Crystal record: CsCu4As3 (P4/mmm)

CsCu4As3 was modelled from CsCd4As3 (P4/mmm) by replacing Cd by Hg, then replacing Hg by Cu.

r2SCAN: meta-GGA DFT (VASP), gave the structure
PBE: plane-wave DFT (VASP), relaxed for itself
PET-OMat-S: machine-learned potential, relaxed for itself

Computing times, on virtual CPUs of a shared server
Method | k-points | One run
r2SCAN (VASP) | 9×9×5 | not given
r2SCAN (GPAW) | 9×9×5 | 2.3 min on 8 CPUs
PBE (VASP) | 9×9×5 | not given
SCAN (VASP) | 9×9×5 | not given
PET-OMat-S | n/a | under 1 s on 1 CPU
One run is the wall time to compute the 8-atom cell from scratch, at fixed geometry with those k-points, plus any analysis of its bands, orbitals and charges, which differs between methods.

The density of states is a broadened average over interpolated bands, and can be 20% or more from the value at the Fermi level itself.

Property | r2SCAN | PBE | PET-OMat-S
Formation energy (eV/atom) | −0.160 | −0.098 | −0.096
Volume per atom (Å³) | 20.74 | 21.42 | 21.05
Bulk modulus (GPa) | n/a | n/a | 37
Density of states at E_F (states/eV per atom) | 0.48 | 0.51 | n/a

It has no band gap in r2SCAN, and the states at the Fermi level are mainly Cu d and As p.

At 0 K, PET-OMat-S finds no imaginary vibration in a supercell of 32 atoms.

The crystal is tetragonal (P4/mmm). Its primitive cell in JSON:
{"lattice_angstrom": [[4.0576, 0.0, 0.0], [0.0, 4.0576, 0.0], [0.0, 0.0, 10.0784]], "species": ["As", "As", "As", "Cu", "Cu", "Cu", "Cu", "Cs"], "fractional": [[0.5, 0.5, 0.7351], [0.5, 0.5, 0.2649], [0.0, 0.0, 0.0], [0.5, 0.0, 0.8584], [0.0, 0.5, 0.8584], [0.5, 0.0, 0.1416], [0.0, 0.5, 0.1416], [0.0, 0.0, 0.5]]}